Relaxed structures: In6NP3As2

The amount of Ga in In6NP3As2 was varied, by putting it in place of one In atom (site 4 of 6) in cells of 36, 24 and 12 atoms. In each cell the atoms and the lattice relaxed.

In6NP3As2 (Cm), relaxed in PBEsol:
{"group": "Cm", "cell": {"a": 15.193, "b": 4.096, "c": 9.76, "beta": 105.83}, "sites": [["As", "2a", 0.1571, 0.5, 0.6658], ["As", "2a", 0.3203, 0, 0.0227], ["In", "2a", 0.0516, 0, 0.607], ["In", "2a", 0.1263, 0, 0.2449], ["In", "2a", 0.2189, 0.5, 0.9409], ["In", "2a", 0.2791, 0.5, 0.5199], ["In", "2a", 0.3769, 0, 0.2986], ["In", "2a", 0.4469, 0, 0.8914], ["N", "2a", 0.2638, 0, 0.4017], ["P", "2a", 0.1014, 0.5, 0.0821], ["P", "2a", 0.4268, 0.5, 0.7301], ["P", "2a", 0.481, 0.5, 0.3448]]}

Ga substituting for In (site 4 of 6) in In6NP3As2 (Cm), 5.56% Ga, relaxed in PBEsol:
36
Lattice="-2.6356 0 9.3611 -7.5926 -6.09 0.0038 7.5926 -6.09 -0.0038" pbc="T T T"
In -3.473 -6.073 0.543
In 4.12 -4.077 0.54
In 4.101 -8.12 0.607
In 0.521 -10.125 1.036
In 0.521 -6.115 1.036
In 0.548 -2.03 1.02
P -7.217 -6.088 2.54
P 0.376 -4.062 2.536
P 0.514 -8.12 2.642
As -3.256 -10.144 3.117
As -3.256 -6.096 3.117
As -3.393 -2.03 3.205
In -1.771 -8.12 3.673
In 5.743 -6.122 3.688
In -1.849 -4.028 3.692
Ga 2.102 -8.12 4.541
In -5.502 -6.06 4.466
In 2.09 -4.09 4.462
N 2.026 -6.279 5.54
N -5.566 -3.871 5.544
N -5.587 -8.12 5.583
P -1.498 -8.12 6.138
P -9.013 -6.071 6.144
P -1.42 -4.079 6.14
In 0.043 -10.09 6.527
In 0.043 -6.15 6.527
In 0.026 -2.03 6.547
In 3.687 -6.14 7.045
In -3.906 -4.01 7.049
In -3.946 -8.12 7.07
P -3.955 -10.168 8.586
P -3.955 -6.072 8.586
P -3.959 -2.03 8.652
As -7.428 -8.12 9.138
As 0.139 -6.102 9.124
As -7.453 -4.048 9.127

Ga substituting for In (site 4 of 6) in In6NP3As2 (Cm), 8.33% Ga, relaxed in PBEsol:
24
Lattice="-7.5858 2.0311 0.0082 -0.0009 8.1211 0.0052 2.6375 -4.0668 -9.3117" pbc="T T T"
In -0.828 -2.041 -8.743
In -0.858 2.035 -8.731
In -4.414 -0.042 -8.324
In -4.414 4.092 -8.226
P -4.595 1.995 -6.802
P -4.461 6.114 -6.663
As -0.591 2.044 -6.165
As -0.757 6.074 -6.144
In 0.778 -0.058 -5.632
In 0.835 4.117 -5.639
In -2.868 2.001 -4.9
Ga -2.856 6.088 -4.797
N -2.916 -0.191 -3.807
N -2.945 4.254 -3.808
P -6.331 2.016 -3.188
P -6.448 6.104 -3.171
In -4.922 4.116 -2.832
In -4.889 8.062 -2.801
In -1.252 -0.058 -2.315
In -1.318 4.118 -2.285
P -1.336 2.016 -0.805
P -1.312 6.105 -0.689
As -4.783 4.058 -0.24
As -4.815 8.131 -0.208

Ga substituting for In (site 4 of 6) in In6NP3As2 (Cm), 16.7% Ga, relaxed in PBEsol:
12
Lattice="-0.0181 -4.2041 0.1155 -7.4626 2.0679 -0.0186 2.6369 0.2773 -9.3718" pbc="T T T"
In -0.787 -1.847 -8.752
In -4.313 0.283 -8.286
P -4.458 -1.764 -6.715
As -0.62 -1.884 -6.157
In 0.8 0.214 -5.597
Ga -2.755 -1.375 -5.114
N -2.878 -0.291 -3.64
P -6.249 1.994 -3.183
In -4.83 -0.116 -2.77
In -1.228 -0.141 -2.255
P -1.281 -2.19 -0.699
As -4.691 -0.031 -0.164
